Relaxed structures: Fe2CoGa

In Fe2CoGa, every Co atom was replaced by Ru, Ir or Au. Each began in the structure of Fe2CoGa, and the atoms and the lattice relaxed within its symmetry.

Fe2IrGa (Fm-3m), held on the lattice of Fe2CoGa, spin-polarized, relaxed in PBEsol (VASP):
{"group": "Fm-3m", "cell": {"a": 5.661}, "sites": [["Fe", "8c", 0.25, 0.25, 0.25], ["Ga", "4b", 0, 0, 0.5], ["Ir", "4a", 0, 0, 0]]}
